Relaxed structures: SiO2

One point defect at a time was put into strained SiO2: Si vacancy; Cu interstitial. The perfect cell has 24 atoms. Its lattice was held, and the atoms relaxed.

SiO2 (I-42d), under +1% of biaxial strain in the (001) plane, relaxed in PBE (GPAW):
{"group": "I-42d", "cell": {"a": 5.092, "c": 7.358}, "sites": [["O", "8d", 0.0905, 0.25, 0.125], ["Si", "4a", 0, 0, 0]]}

A neutral Si vacancy in SiO2 (I-42d), under +1% of biaxial strain in the (001) plane, 24-atom cell, spin-polarized, relaxed in PBE (GPAW):
{"group": "I-4", "cell": {"a": 7.201, "c": 14.715}, "sites": [["O", "8g", 0.0659, 0.1949, 0.0651], ["O", "8g", 0.0722, 0.1719, 0.5638], ["O", "8g", 0.077, 0.6707, 0.3132], ["O", "8g", 0.0806, 0.6702, 0.8126], ["Si", "2b", 0, 0, 0.5], ["Si", "2c", 0, 0.5, 0.25], ["Si", "2d", 0, 0.5, 0.75], ["Si", "8g", 0.2464, 0.2488, 0.6244]]}

A neutral Cu interstitial in SiO2 (I-42d), under +1% of biaxial strain in the (001) plane, 24-atom cell, spin-polarized, relaxed in PBE (GPAW):
{"group": "I-4", "cell": {"a": 7.201, "c": 14.715}, "sites": [["Cu", "2b", 0, 0, 0.5], ["O", "8g", 0.0782, 0.3294, 0.0628], ["O", "8g", 0.0792, 0.332, 0.5642], ["O", "8g", 0.0795, 0.8295, 0.8134], ["O", "8g", 0.0805, 0.8275, 0.3098], ["Si", "4e", 0, 0, 0.2486], ["Si", "4f", 0, 0.5, 0.0001], ["Si", "8g", 0.2482, 0.7496, 0.3745]]}
